Relaxed structures: ScCu4P2

In ScCu4P2, every P atom was replaced by As or Sb. Each began in the structure of ScCu4P2, and the atoms and the lattice relaxed within its symmetry.

ScCu4P2 (P42/mnm), relaxed in PBEsol (GPAW):
{"group": "P4_2/mnm", "cell": {"a": 7.056, "c": 3.685}, "sites": [["Cu", "8i", 0.0875, 0.3361, 0.5], ["P", "4f", 0.2083, 0.7917, 0.5], ["Sc", "2a", 0, 0, 0]]}

ScCu4As2 (P42/mnm), relaxed in PBEsol (GPAW):
{"group": "P4_2/mnm", "cell": {"a": 7.221, "c": 3.844}, "sites": [["As", "4f", 0.2052, 0.7948, 0.5], ["Cu", "8i", 0.0927, 0.3465, 0.5], ["Sc", "2a", 0, 0, 0]]}

ScCu4Sb2 (P42/mnm), relaxed in PBEsol (GPAW):
{"group": "P4_2/mnm", "cell": {"a": 7.435, "c": 4.169}, "sites": [["Cu", "8i", 0.1017, 0.3648, 0.5], ["Sb", "4f", 0.2071, 0.7929, 0.5], ["Sc", "2a", 0, 0, 0]]}

ScCu4As2 (P42/mnm), held on the lattice of ScCu4P2, relaxed in r2SCAN (VASP):
{"group": "P4_2/mnm", "cell": {"a": 7.089, "c": 3.701}, "sites": [["As", "4f", 0.2043, 0.7957, 0.5], ["Cu", "8i", 0.0915, 0.3459, 0.5], ["Sc", "2a", 0, 0, 0]]}

ScCu4As2 (P42/mnm), held on the lattice of ScCu4P2, relaxed in PBEsol (GPAW):
{"group": "P4_2/mnm", "cell": {"a": 7.056, "c": 3.685}, "sites": [["As", "4f", 0.2032, 0.7968, 0.5], ["Cu", "8i", 0.0928, 0.3466, 0.5], ["Sc", "2a", 0, 0, 0]]}
